CoZnOSe (P3m1)

CoZnOSe was derived from CoZnOS (P3m1; itself made from ZnO by substitution) by replacing S by Se.

Structure relaxed by PBEsol in the program VASP. Also run on that structure: PBE+U (GPAW; U = 3.3 eV on Co 3d). Relaxed separately: the machine-learned potential CHGNet 0.3.0.

Computing times, on virtual CPUs of a shared server
Method | k-points | One run
PBEsol (VASP) | 12×12×6 | not given
PBE+U (GPAW) | 12×12×6 | 2.6 min on 4 CPUs
CHGNet 0.3.0 | n/a | under 1 s on 1 CPU
One run is the wall time to compute the 4-atom cell from scratch, at fixed geometry with those k-points, plus any analysis of its bands, orbitals and charges, which differs between methods.

The density of states is a broadened average over interpolated bands, and can be 20% or more from the value at the Fermi level itself. Bulk CoZnOSe was computed with parallel spins. At its relaxed geometry under PBEsol, the lower of two antiparallel starts ends within 15 meV per magnetic atom, so the true order is left open.

The crystal is trigonal (P3m1). Its primitive cell in extended XYZ format, in Å:
4
Lattice="1.7427 -3.0184 0 1.7427 3.0184 0 0 0 5.9703" pbc="T T T"
O 1.743 -1.006 2.301
Se 0 0 5.094
Co 0 0 2.736
Zn 1.743 -1.006 0.381

At 0 K, local-orbital PBEsol in the program SIESTA finds no imaginary vibration at the zone centre.

Property | Method and value
Formation energy (eV/atom) | PBEsol gives −0.401
Spin moment per atom (μB) | PBEsol gives 0.70, PBE+U gives 0.74
Volume per atom (Å³) | PBEsol gives 15.70, CHGNet 0.3.0 gives 17.00
Bulk modulus (GPa) | CHGNet 0.3.0 gives 65
Density of states at E_F (states/eV per atom) | PBEsol gives 0.58, PBE+U gives 0.18
Shear modulus (GPa) | CHGNet 0.3.0 gives 16

It has no band gap in PBEsol, and the states at the Fermi level are mainly Co d. In Quantum ESPRESSO, PBEsol gives a density of states at E_F of 0.67 states/eV per atom. Local-orbital PBEsol in the program SIESTA disagrees on the bulk modulus, giving 86 GPa.